Relaxed structures: Co3Ga2Ge2

Films of Co3Ga2Ge2 with (100) faces were cut to different thicknesses. Each has the bulk's composition, and bare surfaces. Indices refer to the conventional cell of the ordered crystal (Immm). The in-plane lattice was held at the bulk's, and all atoms relaxed.

Co3Ga2Ge2 (Immm), relaxed in r2SCAN:
{"group": "Immm", "cell": {"a": 3.888, "b": 4.03, "c": 11.502}, "sites": [["Co", "2a", 0, 0, 0], ["Co", "4i", 0, 0, 0.239], ["Ga", "4j", 0, 0.5, 0.1158], ["Ge", "4j", 0, 0.5, 0.3768]]}

The (100) surface of Co3Ga2Ge2 (Immm), 3.9 Å film, relaxed in r2SCAN:
14
Lattice="11.5022 0 0 0 4.0303 0 0 0 14.9442" pbc="T T F"
Ge 1.75 0 6.232
Ge 9.752 0 6.232
Ga 4.467 0 6.574
Ga 7.035 0 6.574
Co 3.131 2.015 6.581
Co 8.371 2.015 6.581
Co 5.751 2.015 7.034
Co 0 0 7.91
Co 2.62 0 8.363
Co 8.883 0 8.363
Ga 1.284 2.015 8.371
Ga 10.218 2.015 8.371
Ge 4.001 2.015 8.712
Ge 7.501 2.015 8.712

The (100) surface of Co3Ga2Ge2 (Immm), 3.9 Å film, relaxed in PBEsol:
14
Lattice="11.4626 0 0 0 4.026 0 0 0 14.9442" pbc="T T F"
Ge 1.724 0 6.238
Ge 9.738 0 6.238
Ga 4.447 0 6.571
Ga 7.016 0 6.571
Co 3.108 2.013 6.58
Co 8.355 2.013 6.58
Co 5.731 2.013 7.016
Co 0 0 7.928
Co 2.623 0 8.364
Co 8.839 0 8.364
Ga 1.285 2.013 8.373
Ga 10.178 2.013 8.373
Ge 4.007 2.013 8.706
Ge 7.456 2.013 8.706

The (100) surface of Co3Ga2Ge2 (Immm), 5.8 Å film, relaxed in r2SCAN:
21
Lattice="11.5022 0 0 0 4.0303 0 0 0 16.8885" pbc="T T F"
Ga 4.392 0 6.228
Ga 7.11 0 6.228
Ge 1.555 0 6.427
Ge 9.948 0 6.427
Co 3.014 2.015 6.614
Co 5.751 2.015 6.562
Co 8.488 2.015 6.614
Co 0 0 8.444
Co 2.78 0 8.444
Co 8.722 0 8.444
Ga 1.336 2.015 8.444
Ge 4.359 2.015 8.444
Ge 7.144 2.015 8.444
Ga 10.166 2.015 8.444
Co 3.014 2.015 10.274
Co 5.751 2.015 10.327
Co 8.488 2.015 10.274
Ge 1.555 0 10.462
Ge 9.948 0 10.462
Ga 4.392 0 10.66
Ga 7.11 0 10.66

The (100) surface of Co3Ga2Ge2 (Immm), 5.8 Å film, relaxed in PBEsol:
21
Lattice="11.4626 0 0 0 4.026 0 0 0 16.8885" pbc="T T F"
Ga 4.372 0 6.244
Ga 7.091 0 6.244
Ge 1.537 0 6.431
Ge 9.926 0 6.431
Co 2.991 2.013 6.617
Co 5.731 2.013 6.563
Co 8.472 2.013 6.617
Co 0 0 8.444
Co 2.782 0 8.444
Co 8.68 0 8.444
Ga 1.331 2.013 8.444
Ge 4.345 2.013 8.444
Ge 7.118 2.013 8.444
Ga 10.131 2.013 8.444
Co 2.991 2.013 10.271
Co 5.731 2.013 10.326
Co 8.472 2.013 10.271
Ge 1.537 0 10.457
Ge 9.926 0 10.457
Ga 4.372 0 10.644
Ga 7.091 0 10.644

The (100) surface of Co3Ga2Ge2 (Immm), 7.8 Å film, relaxed in r2SCAN:
28
Lattice="11.5022 0 0 0 4.0303 0 0 0 18.8327" pbc="T T F"
Ga 4.428 0 6.22
Ga 7.074 0 6.22
Ge 1.752 0 6.412
Ge 9.751 0 6.412
Co 5.751 2.015 6.628
Co 3.108 2.015 6.66
Co 8.394 2.015 6.66
Co 0 0 8.164
Ga 1.326 2.015 8.262
Ga 10.176 2.015 8.262
Ge 4.406 2.015 8.54
Ge 7.097 2.015 8.54
Co 2.857 0 8.558
Co 8.645 0 8.558
Ge 1.345 0 10.293
Ge 10.157 0 10.293
Co 2.894 2.015 10.275
Co 8.608 2.015 10.275
Ga 4.425 0 10.571
Ga 7.077 0 10.571
Co 5.751 2.015 10.669
Co 0 0 12.205
Co 2.643 0 12.172
Co 8.86 0 12.172
Ge 4 2.015 12.42
Ge 7.503 2.015 12.42
Ga 1.323 2.015 12.613
Ga 10.179 2.015 12.613

The (100) surface of Co3Ga2Ge2 (Immm), 7.8 Å film, relaxed in PBEsol:
28
Lattice="11.4626 0 0 0 4.026 0 0 0 18.8327" pbc="T T F"
Ga 4.409 0 6.233
Ga 7.053 0 6.233
Ge 1.722 0 6.417
Ge 9.74 0 6.417
Co 5.731 2.013 6.624
Co 3.082 2.013 6.653
Co 8.381 2.013 6.653
Co 0 0 8.195
Ga 1.321 2.013 8.28
Ga 10.141 2.013 8.28
Ge 4.387 2.013 8.529
Ge 7.076 2.013 8.529
Co 2.839 0 8.557
Co 8.623 0 8.557
Ge 1.345 0 10.304
Ge 10.118 0 10.304
Co 2.892 2.013 10.276
Co 8.571 2.013 10.276
Ga 4.41 0 10.553
Ga 7.053 0 10.553
Co 5.731 2.013 10.638
Co 0 0 12.209
Co 2.649 0 12.179
Co 8.813 0 12.179
Ge 4.009 2.013 12.416
Ge 7.454 2.013 12.416
Ga 1.322 2.013 12.6
Ga 10.141 2.013 12.6

The (100) surface of Co3Ga2Ge2 (Immm), 9.7 Å film, relaxed in r2SCAN:
35
Lattice="11.5022 0 0 0 4.0303 0 0 0 20.7769" pbc="T T F"
Ga 4.398 0 6.208
Ga 7.105 0 6.208
Ge 1.687 0 6.413
Ge 9.815 0 6.413
Co 3.052 2.015 6.616
Co 5.751 2.015 6.592
Co 8.45 2.015 6.616
Co 0 0 8.278
Ga 1.328 2.015 8.312
Ga 10.174 2.015 8.312
Ge 4.326 2.015 8.461
Ge 7.176 2.015 8.461
Co 2.75 0 8.578
Co 8.753 0 8.578
Ge 1.329 0 10.388
Ga 4.429 0 10.388
Ga 7.074 0 10.388
Ge 10.173 0 10.388
Co 2.945 2.015 10.388
Co 5.751 2.015 10.388
Co 8.557 2.015 10.388
Co 2.75 0 12.199
Co 8.753 0 12.199
Ge 4.326 2.015 12.316
Ge 7.176 2.015 12.316
Co 0 0 12.499
Ga 1.328 2.015 12.465
Ga 10.174 2.015 12.465
Co 3.052 2.015 14.16
Co 5.751 2.015 14.185
Co 8.45 2.015 14.16
Ge 1.687 0 14.364
Ge 9.815 0 14.364
Ga 4.398 0 14.569
Ga 7.105 0 14.569

The (100) surface of Co3Ga2Ge2 (Immm), 9.7 Å film, relaxed in PBEsol:
35
Lattice="11.4626 0 0 0 4.026 0 0 0 20.7769" pbc="T T F"
Ga 4.383 0 6.224
Ga 7.08 0 6.224
Ge 1.658 0 6.422
Ge 9.805 0 6.422
Co 3.031 2.013 6.61
Co 5.731 2.013 6.594
Co 8.432 2.013 6.61
Co 0 0 8.299
Ga 1.326 2.013 8.329
Ga 10.137 2.013 8.329
Ge 4.312 2.013 8.457
Ge 7.151 2.013 8.457
Co 2.741 0 8.574
Co 8.722 0 8.574
Ge 1.329 0 10.388
Ga 4.414 0 10.388
Ga 7.048 0 10.388
Ge 10.134 0 10.388
Co 2.956 2.013 10.388
Co 5.731 2.013 10.388
Co 8.507 2.013 10.388
Co 2.741 0 12.203
Co 8.722 0 12.203
Ge 4.312 2.013 12.32
Ge 7.151 2.013 12.32
Ga 1.326 2.013 12.447
Ga 10.137 2.013 12.447
Co 0 0 12.478
Co 3.031 2.013 14.167
Co 5.731 2.013 14.183
Co 8.432 2.013 14.167
Ge 1.658 0 14.355
Ge 9.805 0 14.355
Ga 4.383 0 14.552
Ga 7.08 0 14.552
